Relaxed structures: Cd2HgMg2S4Se

The Hg and Cd atoms of Cd2HgMg2S4Se were arranged in different patterns on the sites that they share. All patterns used one cell of 20 atoms with 6 of these sites, and the atoms and the lattice relaxed.

Cd2HgMg2S4Se (C2), C2 order with 61% unlike pairs, unstable to distortion according to a learned potential, relaxed in PBEsol (VASP):
{"group": "C2", "cell": {"a": 6.62, "b": 19.107, "c": 6.616, "beta": 109.79}, "sites": [["Cd", "2a", 0, 0.3973, 0], ["Cd", "2a", 0, 0.7976, 0], ["Cd", "2b", 0, 0.0978, 0.5], ["Cd", "2b", 0, 0.8971, 0.5], ["Hg", "2a", 0, 0.5978, 0], ["Hg", "2b", 0, 0.2959, 0.5], ["Mg", "2a", 0, 0.0097, 0], ["Mg", "2a", 0, 0.199, 0], ["Mg", "2b", 0, 0.5086, 0.5], ["Mg", "2b", 0, 0.6993, 0.5], ["S", "4c", 0.2373, 0.1027, 0.2619], ["S", "4c", 0.2388, 0.6982, 0.2413], ["S", "4c", 0.2416, 0.4991, 0.2459], ["S", "4c", 0.2442, 0.2934, 0.2511], ["Se", "4c", 0.2422, 0.9064, 0.2491]]}

Cd2HgMg2S4Se (C2), C2 order with 56% unlike pairs, relaxed in r2SCAN (VASP):
{"group": "C2", "cell": {"a": 6.642, "b": 19.403, "c": 6.615, "beta": 108.52}, "sites": [["Cd", "2a", 0, 0.3975, 0], ["Cd", "2a", 0, 0.5995, 0], ["Cd", "2a", 0, 0.7963, 0], ["Cd", "2b", 0, 0.0975, 0.5], ["Hg", "2b", 0, 0.2949, 0.5], ["Hg", "2b", 0, 0.8994, 0.5], ["Mg", "2a", 0, 0.0099, 0], ["Mg", "2a", 0, 0.1975, 0], ["Mg", "2b", 0, 0.5092, 0.5], ["Mg", "2b", 0, 0.6999, 0.5], ["S", "4c", 0.232, 0.5022, 0.2389], ["S", "4c", 0.2325, 0.2905, 0.2432], ["S", "4c", 0.2342, 0.6976, 0.2449], ["S", "4c", 0.2394, 0.1016, 0.2561], ["Se", "4c", 0.2354, 0.9073, 0.251]]}

Cd2HgMg2S4Se (C2), C2 order with 56% unlike pairs, relaxed in PBEsol (VASP):
{"group": "C2", "cell": {"a": 6.601, "b": 19.211, "c": 6.572, "beta": 108.66}, "sites": [["Cd", "2a", 0, 0.3973, 0], ["Cd", "2a", 0, 0.5993, 0], ["Cd", "2a", 0, 0.7964, 0], ["Cd", "2b", 0, 0.0972, 0.5], ["Hg", "2b", 0, 0.2948, 0.5], ["Hg", "2b", 0, 0.8989, 0.5], ["Mg", "2a", 0, 0.01, 0], ["Mg", "2a", 0, 0.1977, 0], ["Mg", "2b", 0, 0.509, 0.5], ["Mg", "2b", 0, 0.7002, 0.5], ["S", "4c", 0.2322, 0.5017, 0.2384], ["S", "4c", 0.2326, 0.2917, 0.2447], ["S", "4c", 0.2341, 0.6975, 0.2432], ["S", "4c", 0.2393, 0.1021, 0.2581], ["Se", "4c", 0.236, 0.9065, 0.2504]]}

Cd2HgMg2S4Se (C2), C2 order with 50% unlike pairs, unstable to distortion according to a learned potential, relaxed in r2SCAN (VASP):
{"group": "C2", "cell": {"a": 6.688, "b": 19.226, "c": 6.686, "beta": 110.24}, "sites": [["Cd", "2a", 0, 0.3969, 0], ["Cd", "2b", 0, 0.0976, 0.5], ["Cd", "2b", 0, 0.2968, 0.5], ["Cd", "2b", 0, 0.8964, 0.5], ["Hg", "2a", 0, 0.5977, 0], ["Hg", "2a", 0, 0.798, 0], ["Mg", "2a", 0, 0.0089, 0], ["Mg", "2a", 0, 0.1992, 0], ["Mg", "2b", 0, 0.5095, 0.5], ["Mg", "2b", 0, 0.6995, 0.5], ["S", "4c", 0.2364, 0.2925, 0.26], ["S", "4c", 0.2371, 0.1024, 0.2607], ["S", "4c", 0.2402, 0.6985, 0.2428], ["S", "4c", 0.2422, 0.4992, 0.2482], ["Se", "4c", 0.2439, 0.9071, 0.2495]]}

Cd2HgMg2S4Se (C2), C2 order with 50% unlike pairs, unstable to distortion according to a learned potential, relaxed in PBEsol (VASP):
{"group": "C2", "cell": {"a": 6.631, "b": 19.091, "c": 6.628, "beta": 110.05}, "sites": [["Cd", "2a", 0, 0.3967, 0], ["Cd", "2b", 0, 0.0973, 0.5], ["Cd", "2b", 0, 0.2964, 0.5], ["Cd", "2b", 0, 0.8964, 0.5], ["Hg", "2a", 0, 0.5975, 0], ["Hg", "2a", 0, 0.7978, 0], ["Mg", "2a", 0, 0.0091, 0], ["Mg", "2a", 0, 0.1995, 0], ["Mg", "2b", 0, 0.5096, 0.5], ["Mg", "2b", 0, 0.6998, 0.5], ["S", "4c", 0.2356, 0.2934, 0.2601], ["S", "4c", 0.2362, 0.1029, 0.262], ["S", "4c", 0.239, 0.6983, 0.2416], ["S", "4c", 0.2411, 0.4989, 0.2469], ["Se", "4c", 0.2431, 0.9064, 0.2497]]}
